Relaxed structures: Ga2PSb

In Ga2PSb, every P atom was replaced by N or As. Each began in the structure of Ga2PSb, and the atoms and the lattice relaxed within its symmetry.

Ga2NSb (P-4m2), unstable to distortion according to a learned potential, relaxed in PBE (VASP):
{"group": "P-4m2", "cell": {"a": 3.679, "c": 5.799}, "sites": [["Ga", "2g", 0, 0.5, 0.6675], ["N", "1d", 0, 0, 0.5], ["Sb", "1b", 0.5, 0.5, 0]]}

Ga2AsSb (P-4m2), held on the lattice of Ga2PSb, relaxed in PBE (VASP):
{"group": "P-4m2", "cell": {"a": 4.138, "c": 5.882}, "sites": [["As", "1d", 0, 0, 0.5], ["Ga", "2g", 0, 0.5, 0.7324], ["Sb", "1b", 0.5, 0.5, 0]]}
